Relaxed structures: TiGeSi

Films of TiGeSi with (010) faces were cut to different thicknesses. Each has the bulk's composition, and bare surfaces. Indices refer to the conventional cell of the ordered crystal (Fdd2). The in-plane lattice was held at the bulk's, and all atoms relaxed.

The (010) surface of TiGeSi (Fdd2), 8.5 Å film, relaxed in LDA (GPAW):
12
Lattice="4.8056 -0.0005 0 -2.3629 4.1846 0 0 0 19.4111" pbc="T T F"
Ge 4.179 0.407 6.387
Si 1.838 1.69 6.514
Ti -0.567 3.13 6.531
Ge 1.8 0.371 8.647
Si -0.588 1.709 8.606
Ti 1.848 3.154 8.597
Ti 3.029 1.061 10.814
Ge 0.618 2.463 10.764
Si -1.769 3.801 10.805
Ti 0.615 1.038 12.881
Si 0.657 3.783 12.897
Ge 2.997 2.499 13.024
